Relaxed structures: BaAl

In BaAl, every Ba atom was replaced by Sr or La. Each began in the structure of BaAl, and the atoms and the lattice relaxed within its symmetry.

BaAl (I4/mmm), relaxed in r2SCAN (our DFT code):
{"group": "I4/mmm", "cell": {"a": 7.642, "c": 9.447}, "sites": [["Al", "8h", 0.1761, 0.1761, 0.5], ["Ba", "4d", 0, 0.5, 0.25], ["Ba", "4e", 0, 0, 0.1818]]}

BaAl (I4/mmm), relaxed in PBEsol (our DFT code):
{"group": "I4/mmm", "cell": {"a": 7.469, "c": 9.259}, "sites": [["Al", "8h", 0.1806, 0.1806, 0.5], ["Ba", "4d", 0, 0.5, 0.25], ["Ba", "4e", 0, 0, 0.1809]]}

BaAl (I4/mmm), relaxed in r2SCAN+rVV10 (VASP):
{"group": "I4/mmm", "cell": {"a": 7.575, "c": 9.41}, "sites": [["Al", "8h", 0.1772, 0.1772, 0.5], ["Ba", "4d", 0, 0.5, 0.25], ["Ba", "4e", 0, 0, 0.1809]]}

SrAl (I4/mmm), relaxed in r2SCAN (our DFT code):
{"group": "I4/mmm", "cell": {"a": 7.359, "c": 9.014}, "sites": [["Al", "8h", 0.1864, 0.1864, 0.5], ["Sr", "4d", 0, 0.5, 0.25], ["Sr", "4e", 0, 0, 0.1898]]}

SrAl (I4/mmm), relaxed in PBEsol (our DFT code):
{"group": "I4/mmm", "cell": {"a": 7.266, "c": 8.846}, "sites": [["Al", "8h", 0.1902, 0.1902, 0.5], ["Sr", "4d", 0, 0.5, 0.25], ["Sr", "4e", 0, 0, 0.1904]]}

SrAl (I4/mmm), relaxed in r2SCAN+rVV10 (VASP):
{"group": "I4/mmm", "cell": {"a": 7.331, "c": 8.983}, "sites": [["Al", "8h", 0.187, 0.187, 0.5], ["Sr", "4d", 0, 0.5, 0.25], ["Sr", "4e", 0, 0, 0.1893]]}

LaAl (I4/mmm), relaxed in r2SCAN (our DFT code):
{"group": "I4/mmm", "cell": {"a": 7.125, "c": 8.552}, "sites": [["Al", "8h", 0.1929, 0.1929, 0.5], ["La", "4d", 0, 0.5, 0.25], ["La", "4e", 0, 0, 0.1829]]}

LaAl (I4/mmm), relaxed in PBEsol (our DFT code):
{"group": "I4/mmm", "cell": {"a": 7.021, "c": 8.401}, "sites": [["Al", "8h", 0.1956, 0.1956, 0.5], ["La", "4d", 0, 0.5, 0.25], ["La", "4e", 0, 0, 0.1829]]}

LaAl (I4/mmm), relaxed in r2SCAN+rVV10 (VASP):
{"group": "I4/mmm", "cell": {"a": 7.096, "c": 8.522}, "sites": [["Al", "8h", 0.1932, 0.1932, 0.5], ["La", "4d", 0, 0.5, 0.25], ["La", "4e", 0, 0, 0.1825]]}

SrAl (I4/mmm), held on the lattice of BaAl, relaxed in r2SCAN (our DFT code):
{"group": "I4/mmm", "cell": {"a": 7.641, "c": 9.449}, "sites": [["Al", "8h", 0.1813, 0.1813, 0.5], ["Sr", "4d", 0, 0.5, 0.25], ["Sr", "4e", 0, 0, 0.1944]]}

SrAl (I4/mmm), held on the lattice of BaAl, relaxed in PBEsol (our DFT code):
{"group": "I4/mmm", "cell": {"a": 7.469, "c": 9.259}, "sites": [["Al", "8h", 0.1862, 0.1862, 0.5], ["Sr", "4d", 0, 0.5, 0.25], ["Sr", "4e", 0, 0, 0.1932]]}

SrAl (I4/mmm), held on the lattice of BaAl, relaxed in r2SCAN+rVV10 (VASP):
{"group": "I4/mmm", "cell": {"a": 7.576, "c": 9.411}, "sites": [["Al", "8h", 0.1827, 0.1827, 0.5], ["Sr", "4d", 0, 0.5, 0.25], ["Sr", "4e", 0, 0, 0.1932]]}
